Crystal record: Mn3FeF8 (P2/m)

Mn3FeF8 was derived from Mn3NiF8 (P2/m; itself made from MnF2 by substitution) by replacing Ni by Fe.

Method
Structure relaxed by PBEsol in the program Quantum ESPRESSO. Also run on that structure: PBE+U (VASP; U = 3.9 eV on Mn d, U = 4.3 eV on Fe d, U = 6.2 eV on Ni d, U = 4 eV on Cu d). Relaxed separately: the machine-learned potential SevenNet-l3i5.

Computing times, on virtual CPUs of a shared server
Method | k-points | One run
PBEsol (Quantum ESPRESSO) | 5×8×3 | 5.6 min on 8 CPUs
PBE+U (VASP) | 5×8×3 | not given
SevenNet-l3i5 | n/a | under 1 s on 1 CPU
One run is the wall time to compute the 12-atom cell from scratch, at fixed geometry with those k-points, plus any analysis of its bands, orbitals and charges, which differs between methods.

The formation energy's elemental references include antiferromagnetic fcc Mn. Bulk Mn3FeF8 was computed with one antiparallel order, which can lower its symmetry. At its relaxed geometry under PBEsol, the parallel order ends about 70 meV per magnetic atom higher, and no other order was tried.

Structure
data_Mn3FeF8
_symmetry_space_group_name_H-M 'P2/m'
_symmetry_Int_Tables_number 10
_cell_length_a 4.791
_cell_length_b 3.287
_cell_length_c 9.578
_cell_angle_alpha 90
_cell_angle_beta 90.04
_cell_angle_gamma 90
loop_
_atom_site_label
_atom_site_fract_x
_atom_site_fract_y
_atom_site_fract_z
F1 0.3077 0 0.653
F2 0.804 0.5 0.0944
F3 0.2934 0 0.1477
F4 0.1954 0.5 0.3993
Mn1 0.5005 0.5 0.2454
Mn2 0 0 0.5
Fe1 0 0 0

Properties
Property | Method and value
Band gap (eV) | PBEsol gives 0.17, PBE+U gives 2.97
Formation energy (eV/atom) | PBEsol gives −2.173
Spin moment per atom (μB) | PBEsol gives 0.08, PBE+U gives 0.08
Volume per atom (Å³) | PBEsol gives 12.57, SevenNet-l3i5 gives 13.53

The PBEsol gap is so narrow that the bands may be crossed or inverted. mBJ in the program VASP has no result, as it failed a test of convergence.

Stability
At 0 K, SevenNet-l3i5 finds no imaginary vibration in a supercell of 48 atoms.